Relaxed structures: Pt3Cu17AuZn3

A second Au atom was put on Cu sites at different distances from the first, in Au-doped PtCu6Zn. All runs used one cell of 24 atoms, in which the atoms and the lattice relaxed.

Pt3Cu17AuZn3 (C2), relaxed in r2SCAN:
{"group": "C2", "cell": {"a": 9.998, "b": 8.962, "c": 6.769, "beta": 97.24}, "sites": [["Au", "2b", 0, 0.8327, 0.5], ["Cu", "2a", 0, 0.6642, 0], ["Cu", "4c", 0.0799, 0.4179, 0.1624], ["Cu", "4c", 0.0848, 0.0871, 0.671], ["Cu", "4c", 0.0853, 0.9201, 0.1651], ["Cu", "4c", 0.0873, 0.5794, 0.6749], ["Cu", "4c", 0.1658, 0.3349, 0.8317], ["Cu", "4c", 0.166, 0.1629, 0.3346], ["Cu", "4c", 0.2474, 0.4183, 0.502], ["Cu", "4c", 0.2491, 0.5837, 0.9976], ["Pt", "2b", 0, 0.3342, 0.5], ["Pt", "4c", 0.1723, 0.8344, 0.8416], ["Zn", "2a", 0, 0.1672, 0], ["Zn", "4c", 0.1697, 0.6622, 0.3288]]}

Pt3Cu17AuZn3 (C2), relaxed in PBEsol:
{"group": "C2", "cell": {"a": 9.952, "b": 8.926, "c": 6.734, "beta": 97.27}, "sites": [["Au", "2a", 0, 0.1663, 0], ["Cu", "2b", 0, 0.9979, 0.5], ["Cu", "4c", 0.0801, 0.7511, 0.6627], ["Cu", "4c", 0.0846, 0.4202, 0.1706], ["Cu", "4c", 0.0852, 0.2532, 0.665], ["Cu", "4c", 0.0871, 0.913, 0.1743], ["Cu", "4c", 0.1658, 0.6683, 0.3318], ["Cu", "4c", 0.166, 0.4965, 0.8346], ["Cu", "4c", 0.2474, 0.7514, 0.0019], ["Cu", "4c", 0.2491, 0.9169, 0.4976], ["Pt", "2a", 0, 0.6675, 0], ["Pt", "4c", 0.1721, 0.1676, 0.3412], ["Zn", "2b", 0, 0.5005, 0.5], ["Zn", "4c", 0.1696, 0.9957, 0.8289]]}

Pt3Cu16Au2Zn3 (P1), close pair, relaxed in r2SCAN:
24
Lattice="5.2136 0.0158 4.3009 -2.5925 4.5133 4.3003 -2.6531 -4.5864 4.3411" pbc="T T T"
Au -1.361 -2.278 4.242
Cu -1.32 2.239 4.3
Pt -0.006 0.045 4.416
Cu 2.607 -0.006 4.387
Cu 1.311 2.289 4.361
Zn 2.556 -1.499 6.411
Cu -2.596 2.954 6.41
Cu 2.618 2.975 6.426
Au -1.263 -3.839 6.535
Zn -2.685 -1.53 6.503
Cu 0.018 -1.515 6.509
Cu -1.36 0.736 6.505
Cu 1.341 0.761 6.508
Cu 3.883 0.756 6.476
Zn 0.035 2.94 6.467
Pt 2.562 4.45 8.538
Cu 1.19 -2.349 8.638
Cu -2.621 -0.101 8.589
Pt -0.019 -0.043 8.624
Cu 2.581 0.061 8.63
Cu -1.29 2.241 8.608
Cu 1.292 2.223 8.609
Cu 1.303 0.7 10.726
Cu -1.263 0.746 10.751

Pt3Cu16Au2Zn3 (P1), close pair, relaxed in PBEsol:
24
Lattice="5.1928 0.0161 4.28 -2.5806 4.4942 4.2779 -2.6382 -4.5615 4.3143" pbc="T T T"
Au -1.349 -2.266 4.222
Cu -1.311 2.23 4.278
Cu 1.31 2.279 4.335
Pt -0.004 0.043 4.388
Cu 2.599 -0.003 4.358
Zn 2.548 -1.491 6.379
Cu 3.869 0.753 6.442
Cu -2.584 2.947 6.378
Zn 0.037 2.932 6.433
Cu 2.608 2.966 6.395
Au -1.262 -3.817 6.495
Zn -2.669 -1.518 6.466
Cu 0.016 -1.507 6.473
Cu -1.349 0.735 6.468
Cu 1.334 0.758 6.471
Cu -2.604 -0.091 8.545
Pt 2.558 4.436 8.497
Cu 1.195 -2.332 8.589
Pt -0.014 -0.038 8.577
Cu 2.575 0.06 8.583
Cu -1.283 2.233 8.564
Cu 1.293 2.217 8.565
Cu -1.259 0.741 10.695
Cu 1.299 0.703 10.671

Pt3Cu16Au2Zn3 (P1), middle pair, relaxed in r2SCAN:
24
Lattice="5.1929 0.035 4.2825 -2.5969 4.5469 4.3198 -2.6548 -4.5774 4.317" pbc="T T T"
Cu 1.232 0.775 2.195
Au -1.331 -2.307 4.306
Cu -2.606 0.048 4.315
Pt 0.029 0.05 4.327
Cu 2.6 0.017 4.344
Cu -1.302 2.242 4.315
Pt -2.592 4.445 4.376
Au 1.176 -3.734 6.439
Zn 2.556 -1.433 6.406
Cu -3.902 0.719 6.436
Zn -0.031 3.013 6.44
Zn -2.688 -1.526 6.501
Cu -0.085 -1.458 6.481
Cu -1.361 0.773 6.459
Cu 1.313 0.816 6.457
Cu 3.857 0.804 6.462
Cu -2.602 2.993 6.467
Cu 2.595 3.022 6.451
Cu -1.258 2.3 8.549
Cu -1.327 -2.287 8.624
Cu -2.623 -0.082 8.557
Pt 0.011 -0.012 8.561
Cu 1.3 2.264 8.604
Cu 1.198 -2.301 8.678

Pt3Cu16Au2Zn3 (P1), middle pair, relaxed in PBEsol:
24
Lattice="5.1763 0.0316 4.263 -2.5861 4.525 4.2937 -2.6382 -4.5523 4.2909" pbc="T T T"
Cu 1.235 0.765 2.181
Au -1.319 -2.293 4.283
Cu -2.595 0.046 4.289
Cu 2.59 0.018 4.319
Pt 0.028 0.05 4.303
Cu -1.299 2.234 4.29
Pt -2.584 4.43 4.345
Au 1.185 -3.721 6.405
Cu -0.072 -1.454 6.443
Zn 2.554 -1.428 6.377
Cu -3.884 0.718 6.4
Cu -1.349 0.768 6.423
Cu 1.312 0.807 6.421
Cu 3.851 0.796 6.428
Cu -2.588 2.983 6.429
Zn -0.026 2.995 6.405
Cu 2.59 3.006 6.416
Zn -2.669 -1.518 6.464
Cu -2.609 -0.075 8.513
Pt 0.014 -0.01 8.514
Cu -1.255 2.288 8.506
Cu -1.313 -2.274 8.572
Cu 1.206 -2.286 8.625
Cu 1.298 2.253 8.558

Pt3Cu16Au2Zn3 (C2), far pair, relaxed in r2SCAN:
{"group": "C2", "cell": {"a": 10.061, "b": 8.977, "c": 6.853, "beta": 96.4}, "sites": [["Au", "4c", 0.1657, 0.9999, 0.336], ["Cu", "2a", 0, 0.502, 0], ["Cu", "2b", 0, 0.3291, 0.5], ["Cu", "4c", 0.0786, 0.7474, 0.1577], ["Cu", "4c", 0.0819, 0.255, 0.1642], ["Cu", "4c", 0.083, 0.5835, 0.6706], ["Cu", "4c", 0.0871, 0.0878, 0.6724], ["Cu", "4c", 0.1676, 0.8299, 0.8327], ["Cu", "4c", 0.2464, 0.586, 0.9995], ["Cu", "4c", 0.2481, 0.2507, 0.4966], ["Pt", "2a", 0, 0.0026, 0], ["Pt", "4c", 0.1618, 0.5024, 0.3257], ["Zn", "2b", 0, 0.8214, 0.5], ["Zn", "4c", 0.1645, 0.3298, 0.838]]}

Pt3Cu16Au2Zn3 (C2), far pair, relaxed in PBEsol:
{"group": "C2", "cell": {"a": 10.013, "b": 8.943, "c": 6.813, "beta": 96.5}, "sites": [["Au", "4c", 0.166, 0, 0.3358], ["Cu", "2a", 0, 0.502, 0], ["Cu", "2b", 0, 0.3295, 0.5], ["Cu", "4c", 0.0789, 0.7474, 0.1582], ["Cu", "4c", 0.0821, 0.2545, 0.1644], ["Cu", "4c", 0.0829, 0.5836, 0.6703], ["Cu", "4c", 0.0867, 0.0874, 0.672], ["Cu", "4c", 0.1675, 0.8304, 0.8327], ["Cu", "4c", 0.2466, 0.5858, 0.9996], ["Cu", "4c", 0.2482, 0.2506, 0.4968], ["Pt", "2a", 0, 0.0023, 0], ["Pt", "4c", 0.162, 0.5021, 0.326], ["Zn", "2b", 0, 0.8224, 0.5], ["Zn", "4c", 0.1645, 0.3301, 0.8379]]}
